Au3Ag3Sn2 (Pmm2)

This crystal was derived from Ni3Ag3Sn2 (Pmm2; itself made from Ag3Sn by substitution) by replacing Ni by Au.

How was it computed?
The geometry is from LDA (VASP, 450 eV cutoff) under symmetry constraints. Values from the machine-learned potential MACE-MPA-0 follow a separate relaxation.

Computing times, on virtual CPUs of a shared server
Method | k-points | One run
LDA (VASP) | 9×7×8 | 4.3 min on 2 CPUs
rSCAN (VASP) | 9×7×8 | 3.8 min on 12 CPUs
MACE-MPA-0 | n/a | under 1 s on 1 CPU
One run is the wall time to compute the 8-atom cell from scratch, at fixed geometry with those k-points, plus any analysis of its bands, orbitals and charges, which differs between methods.

The density of states is a broadened average over interpolated bands, and can be 20% or more from the value at the Fermi level itself.

Where are the atoms?
The crystal is orthorhombic (Pmm2). Its primitive cell in JSON:
{"lattice_angstrom": [[4.7482, 0.0, 0.0], [0.0, 5.8711, 0.0], [0.0, 0.0, 5.1181]], "species": ["Au", "Au", "Au", "Ag", "Ag", "Ag", "Sn", "Sn"], "fractional": [[0.5, 0.0, 0.68], [0.5, 0.2511, 0.1628], [0.5, 0.7489, 0.1628], [0.0, 0.5, 0.325], [0.0, 0.2534, 0.8359], [0.0, 0.7466, 0.8359], [0.0, 0.0, 0.3358], [0.5, 0.5, 0.6618]]}

What is known of its stability?
At 0 K, MACE-MPA-0 finds no imaginary vibration in a supercell of 64 atoms.

What does the calculation predict?
Method | Formation energy (eV/atom) | Volume per atom (Å³) | Bulk modulus (GPa) | Density of states at E_F (states/eV per atom)
LDA | −0.074 | 17.83 | n/a | 0.27
MACE-MPA-0 | −0.061 | 19.56 | 76 | n/a

It has no band gap in LDA.